Relaxed structures: In2GaTe3

Films of In2GaTe3 with (100) faces were cut to different thicknesses. Each has the bulk's composition, and bare surfaces. Indices refer to the conventional cell of the ordered crystal (Immm). On the cubic axes of the simpler crystal in which Ga and In aren't told apart, (100) is of the type {110}. The in-plane lattice was held at the bulk's, and all atoms relaxed.

In2GaTe3 (Immm), relaxed in LDA (CP2K):
{"group": "Immm", "cell": {"a": 4.256, "b": 6.045, "c": 12.715}, "sites": [["Ga", "2a", 0, 0, 0], ["In", "4i", 0, 0, 0.3308], ["Te", "2d", 0, 0.5, 0], ["Te", "4j", 0, 0.5, 0.3387]]}

The (100) surface of In2GaTe3 (Immm), 4.3 Å film, relaxed in PBE (VASP):
12
Lattice="6.2314 0 0 0 13.031 0 0 0 15.173" pbc="T T F"
Te 0 6.515 6.074
Te 0 2.05 6.245
Te 0 10.981 6.245
Ga 3.116 6.515 6.971
In 3.116 2.145 7.098
In 3.116 10.886 7.098
In 0 4.371 8.075
In 0 8.66 8.075
Ga 0 0 8.202
Te 3.116 4.466 8.928
Te 3.116 8.565 8.928
Te 3.116 0 9.099

The (100) surface of In2GaTe3 (Immm), 4.3 Å film, relaxed in LDA (CP2K):
12
Lattice="6.0456 0 0 0 12.7179 0 0 0 15.173" pbc="T T F"
Te 0 6.359 6.129
Te 0 2.011 6.263
Te 0 10.707 6.263
Ga 3.023 6.359 7.004
In 3.023 2.1 7.084
In 3.023 10.618 7.084
In 0 4.259 8.089
In 0 8.458 8.089
Ga 0 0 8.169
Te 3.023 4.348 8.91
Te 3.023 8.37 8.91
Te 3.023 0 9.044

The (100) surface of In2GaTe3 (Immm), 6.5 Å film, relaxed in PBE (VASP):
18
Lattice="6.2314 0 0 0 13.031 0 0 0 17.346" pbc="T T F"
Te 0 2.176 6.509
Te 0 10.855 6.509
In 3.116 2.211 6.557
Te 0 6.515 6.563
Ga 3.116 6.515 6.649
In 3.116 10.82 6.557
Ga 0 0 8.673
Te 3.116 0 8.673
In 0 4.37 8.673
Te 3.116 4.419 8.673
Te 3.116 8.612 8.673
In 0 8.661 8.673
Ga 3.116 6.515 10.697
Te 0 2.176 10.837
In 3.116 2.211 10.789
Te 0 6.515 10.783
In 3.116 10.82 10.789
Te 0 10.855 10.837

The (100) surface of In2GaTe3 (Immm), 6.5 Å film, relaxed in LDA (CP2K):
18
Lattice="6.0456 0 0 0 12.7179 0 0 0 17.346" pbc="T T F"
Te 0 2.085 6.565
In 3.023 2.146 6.595
Te 0 6.359 6.59
Te 0 10.633 6.565
In 3.023 10.572 6.595
Ga 3.023 6.359 6.716
Ga 0 0 8.673
Te 3.023 0 8.673
In 0 4.252 8.673
Te 3.023 4.302 8.673
Te 3.023 8.416 8.673
In 0 8.466 8.673
Ga 3.023 6.359 10.63
Te 0 2.085 10.781
In 3.023 2.146 10.751
Te 0 6.359 10.756
Te 0 10.633 10.781
In 3.023 10.572 10.751

The (100) surface of In2GaTe3 (Immm), 8.7 Å film, relaxed in PBE (VASP):
24
Lattice="6.2314 0 0 0 13.031 0 0 0 19.519" pbc="T T F"
Te 0 2.149 6.133
Te 0 10.882 6.133
Te 0 6.515 6.378
In 3.116 2.193 6.678
In 3.116 10.838 6.678
Ga 3.116 6.515 6.923
Ga 0 0 8.083
In 0 4.249 8.275
In 0 8.782 8.275
Te 3.116 0 8.71
Te 3.116 4.368 8.794
Te 3.116 8.663 8.794
Te 0 2.148 10.725
Te 0 10.883 10.725
Te 0 6.515 10.809
In 3.116 2.267 11.244
In 3.116 10.764 11.244
Ga 3.116 6.515 11.436
Ga 0 0 12.596
In 0 4.322 12.841
In 0 8.708 12.841
Te 3.116 0 13.141
Te 3.116 4.367 13.386
Te 3.116 8.664 13.386

The (100) surface of In2GaTe3 (Immm), 8.7 Å film, relaxed in LDA (CP2K):
24
Lattice="6.0456 0 0 0 12.7179 0 0 0 19.519" pbc="T T F"
Te 0 2.054 6.269
Te 0 10.664 6.269
Te 0 6.359 6.39
In 3.023 2.132 6.793
In 3.023 10.586 6.793
Ga 3.023 6.359 6.952
Ga 0 0 8.218
In 0 4.177 8.308
In 0 8.541 8.308
Te 3.023 0 8.796
Te 3.023 4.292 8.819
Te 3.023 8.425 8.819
Te 0 2.067 10.7
Te 0 6.359 10.723
Te 0 10.651 10.7
In 3.023 2.182 11.211
In 3.023 10.536 11.211
Ga 3.023 6.359 11.301
Ga 0 0 12.567
In 0 4.227 12.726
In 0 8.491 12.726
Te 3.023 0 13.129
Te 3.023 4.305 13.25
Te 3.023 8.413 13.25
